Computed properties of Ba4Bi2S (C2/m)

The starting structure is a calculated one from the Alexandria database (agm006040816).

Structure relaxed by HSE06 in our DFT code. Also run on that structure: r2SCAN+SOC (our DFT code) and the hybrid HISS+SOC (our DFT code). Relaxed separately: r2SCAN (our DFT code).

Computing times, on virtual CPUs of a shared AMD EPYC server
Method | k-points | One run
HSE06 (our DFT code) | 6×6×3 | 61 s on 4 CPUs
HSE06 (VASP) | 3×3×2 | not given
r2SCAN (our DFT code) | 6×6×3 | 71 s on 1 CPU
TASK (VASP) | 6×6×3 | not given
r2SCAN+SOC (our DFT code) | 6×6×3 | 61 s on 2 CPUs
HISS+SOC (our DFT code) | 3×3×2 | 2.7 min on 2 CPUs
One run is the wall time to compute the 7-atom cell from scratch, at fixed geometry with those k-points, plus any analysis of its bands, orbitals and charges, which differs between methods. Semilocal runs correct the energies, forces and stresses of HSE06 (VASP) for a coarse k-mesh, and a single run's time leaves them out.

The formation energy's elemental references include the S8 molecule. HISS is a doubly range-separated hybrid on PBE, with exact exchange only at middle range.

Band gap (eV): HSE06 gives 0.81, r2SCAN gives 0.62, r2SCAN+SOC gives 0.30, HISS+SOC gives 0.60
Formation energy (eV/atom): HSE06 gives −1.365, r2SCAN gives −1.443
Volume per atom (Å³): HSE06 gives 41.36, r2SCAN gives 41.46
Harmonic-mean electron mass (m_e): r2SCAN gives 0.398, r2SCAN+SOC gives 0.327
Harmonic-mean hole mass (m_e): r2SCAN gives 0.31

In HSE06 the gap is direct; the valence edge is mainly Bi p; the conduction edge is mainly Bi s and Ba s. TASK in the program VASP disagrees on the band gap, giving 1.36 eV. Local-orbital WC in the program SIESTA disagrees on the harmonic-mean electron mass, giving 0.107 m_e.

At 0 K, PBEsol in our DFT code finds no imaginary vibration at the zone centre.

data_Ba4Bi2S
_symmetry_space_group_name_H-M 'C2/m'
_symmetry_Int_Tables_number 12
_cell_length_a 14.189
_cell_length_b 4.84
_cell_length_c 9.408
_cell_angle_alpha 90
_cell_angle_beta 116.33
_cell_angle_gamma 90
loop_
_atom_site_label
_atom_site_fract_x
_atom_site_fract_y
_atom_site_fract_z
S1 0 0 0
Ba1 0.0746 0 0.3766
Ba2 0.661 0 0.0662
Bi1 0.3432 0 0.3133